Crystal record: ScGaAl3N5 (Imm2)

This crystal was derived from InGaAl3N5 (Imm2; itself made from AlN by substitution) by replacing In by Sc.

How was it computed?
Our DFT code relaxed the cell in r2SCAN, with our DFT code's soft PAW datasets, plane waves to 500 eV, Gaussian smearing of 0.02 eV. That geometry also served for the hybrid HSE06 (our DFT code). A copy was also relaxed with PBEsol (our DFT code).

Computing times, on virtual CPUs of a shared AMD EPYC server
Method | k-points | One run
r2SCAN (our DFT code) | 7×7×7 | 66 s on 1 CPU
PBEsol (our DFT code) | 7×7×7 | 41 s on 1 CPU
revTPSS (VASP) | 7×7×7 | not given
TASK (VASP) | 7×7×7 | not given
HSE06 (our DFT code) | 4×4×4 | 39 s on 1 CPU
DSH (VASP) | 4×4×4 | not given
HSE06+BSE (VASP) | 8×8×8 | not given
One run is the wall time to compute the 10-atom cell from scratch, at fixed geometry with those k-points, plus any analysis of its bands, orbitals and charges, which differs between methods. One run of DSH (VASP) leaves out the run for its permittivity. The time of a method with +BSE in its name includes its semilocal bands and screening, but not the run whose gap it borrows.

Where are the atoms?
The crystal is orthorhombic (Imm2). Its primitive cell in extended XYZ format, in Å:
10
Lattice="0 -3.1742 0 -3.1746 0 0 1.5873 -1.5871 -11.2741" pbc="T T T"
N -1.587 -3.174 -1.311
N 0 -1.587 -3.425
N -1.587 -3.174 -5.706
N 0 -1.587 -7.806
N -1.587 -3.174 -9.937
Al -1.587 -1.587 -2.375
Al -1.587 -1.587 -6.75
Al 0 -3.174 -8.87
Ga 0 -3.174 -4.565
Sc -1.587 -1.587 -11.261

What is known of its stability?
At 0 K, r2SCAN finds no imaginary vibration at the zone centre.

What does the calculation predict?
Property | Method and value
Band gap (eV) | r2SCAN gives 3.05, HSE06 gives 3.76, PBEsol gives 2.54
Formation energy (eV/atom) | r2SCAN gives −1.412, PBEsol gives −1.279
Volume per atom (Å³) | r2SCAN gives 11.36, PBEsol gives 11.36
Mean static permittivity | r2SCAN gives 9.4, PBEsol gives 10.0
Bulk modulus (GPa) | PBEsol gives 185
Harmonic-mean electron mass (m_e) | r2SCAN gives 0.535, PBEsol gives 0.491

In r2SCAN the gap is direct; the valence edge is mainly N p. The hybrid DSH in the program VASP disagrees on the band gap, giving 4.78 eV. Excitons were added by the Bethe-Salpeter equation (HSE06+BSE, in VASP), on r2SCAN bands moved rigidly to the gap of HSE06. In tests, such excitons' binding energies lay 10 to 90% above those of published calculations. The ions are held still. In a polar crystal their screening weakens the real binding, at times severalfold if it is well under 1 eV. The equation's k-mesh and limited bands can put its refractive index 5% off, or 10% near the absorption edge. HSE06's gap is often 1 to 3 eV too narrow in a wide-gap crystal, and about 1 eV in a thin film, which puts the excitons too low by as much, and an index up to 15% too high. In HSE06+BSE, the lowest direct exciton's binding energy is 0.33 eV and the mean refractive index at 589 nm is 2.28. The binding energy counts from the smallest direct gap, and that exciton is dark or weak.